Orthorhombic La3Sc from first principles

The starting structure is that of La (P6_3/mmc), with 1/4 of the La replaced by Sc in one ordered arrangement.

Method
The geometry is from PBEsol (420 eV cutoff) under symmetry constraints. Single-point runs followed with r2SCAN+D3(BJ)-ATM. Values from the machine-learned potential PET-OMat-S follow a separate relaxation.

Computing times, on virtual CPUs of a shared Intel Xeon (Granite Rapids) server
Method | k-points | One run
PBEsol | 11×11×11 | 1.7 min on 2 CPUs
r2SCAN+D3(BJ)-ATM | 11×11×11 | 3.3 min on 1 CPU
PET-OMat-S | n/a | under 1 s on 1 CPU
One run is the wall time to compute the 4-atom cell from scratch, at fixed geometry with those k-points, plus any analysis of its bands, orbitals and charges, which differs between methods.

The Fermi velocity is from interpolated bands, which at times puts it 10 to 20% too low. The density of states is a broadened average over interpolated bands, and can be 20% or more from the value at the Fermi level itself.

Structure
{"space_group": "Imm2 (No. 44)", "abc_angstrom": [3.587, 11.552, 6.107], "angles": [90, 90, 90], "sites": [["Sc", "2a", 0, 0, 0.3277], ["La", "4d", 0, 0.2581, 0.6743], ["La", "2b", 0, 0.5, 0.3238]]}

Stability
At 0 K, PET-OMat-S finds no imaginary vibration in a supercell of 64 atoms. In PBEsol it is unstable against its elements.

Properties
Property | PBEsol | PET-OMat-S | r2SCAN+D3(BJ)-ATM
Formation energy (eV/atom) | 0.068 | 0.072 | n/a
Volume per atom (Å³) | 31.64 | 34.16 | n/a
Bulk modulus (GPa) | n/a | 27 | n/a
Density of states at E_F (states/eV per atom) | 1.72 | n/a | 1.57
Mean Fermi velocity (10⁵ m/s) | 2.2 | n/a | 2.2

It has no band gap in PBEsol, and the states at the Fermi level are mainly La d and Sc d.